Relaxed structures: KLaMg2O4

Biaxial strain was applied to KLaMg2O4 in the (001) plane. Positive strain is tensile. Indices refer to the conventional cell of the ordered crystal (P4/mmm). The atoms and the rest of the lattice relaxed, so that the only stress is the imposed one.

KLaMg2O4 (P4/mmm), unstable to distortion according to a learned potential, relaxed in PBEsol (VASP):
{"group": "P4/mmm", "cell": {"a": 4.035, "c": 7.121}, "sites": [["K", "1d", 0.5, 0.5, 0.5], ["La", "1c", 0.5, 0.5, 0], ["Mg", "2g", 0, 0, 0.2357], ["O", "4i", 0, 0.5, 0.2124]]}

KLaMg2O4 (P4/mmm), -3% biaxial strain in the (001) plane, relaxed in PBEsol (VASP):
{"group": "P4/mmm", "cell": {"a": 3.914, "c": 7.211}, "sites": [["K", "1d", 0.5, 0.5, 0.5], ["La", "1c", 0.5, 0.5, 0], ["Mg", "2g", 0, 0, 0.2395], ["O", "4i", 0, 0.5, 0.2138]]}

KLaMg2O4 (P4/mmm), -1.5% biaxial strain in the (001) plane, relaxed in PBEsol (VASP):
{"group": "P4/mmm", "cell": {"a": 3.975, "c": 7.168}, "sites": [["K", "1d", 0.5, 0.5, 0.5], ["La", "1c", 0.5, 0.5, 0], ["Mg", "2g", 0, 0, 0.2372], ["O", "4i", 0, 0.5, 0.2129]]}

KLaMg2O4 (P4/mmm), +1.5% biaxial strain in the (001) plane, relaxed in PBEsol (VASP):
{"group": "P4/mmm", "cell": {"a": 4.096, "c": 7.082}, "sites": [["K", "1d", 0.5, 0.5, 0.5], ["La", "1c", 0.5, 0.5, 0], ["Mg", "2g", 0, 0, 0.2343], ["O", "4i", 0, 0.5, 0.2117]]}

KLaMg2O4 (P4/mmm), +3% biaxial strain in the (001) plane, relaxed in PBEsol (VASP):
{"group": "P4/mmm", "cell": {"a": 4.156, "c": 7.05}, "sites": [["K", "1d", 0.5, 0.5, 0.5], ["La", "1c", 0.5, 0.5, 0], ["Mg", "2g", 0, 0, 0.2331], ["O", "4i", 0, 0.5, 0.2111]]}

KLaMg2O4 (P4/mmm), +3% biaxial strain in the (001) plane, other dimensions held, relaxed in PBEsol (VASP):
{"group": "P4/mmm", "cell": {"a": 4.156, "c": 7.121}, "sites": [["K", "1d", 0.5, 0.5, 0.5], ["La", "1c", 0.5, 0.5, 0], ["Mg", "2g", 0, 0, 0.2313], ["O", "4i", 0, 0.5, 0.2095]]}
